Relaxed structures: GaAl2Sb3

In GaAl2Sb3, every Al atom was replaced by B or In. Each began in the structure of GaAl2Sb3, and the atoms and the lattice relaxed within its symmetry.

GaB2Sb3 (P3m1), relaxed in PBE (GPAW):
{"group": "P3m1", "cell": {"a": 3.918, "c": 9.821}, "sites": [["B", "1b", "1/3", "2/3", 0.6516], ["B", "1c", "2/3", "1/3", 0.3464], ["Ga", "1a", 0, 0, 0.9951], ["Sb", "1a", 0, 0, 0.7247], ["Sb", "1b", "1/3", "2/3", 0.4186], ["Sb", "1c", "2/3", "1/3", 0.1136]]}
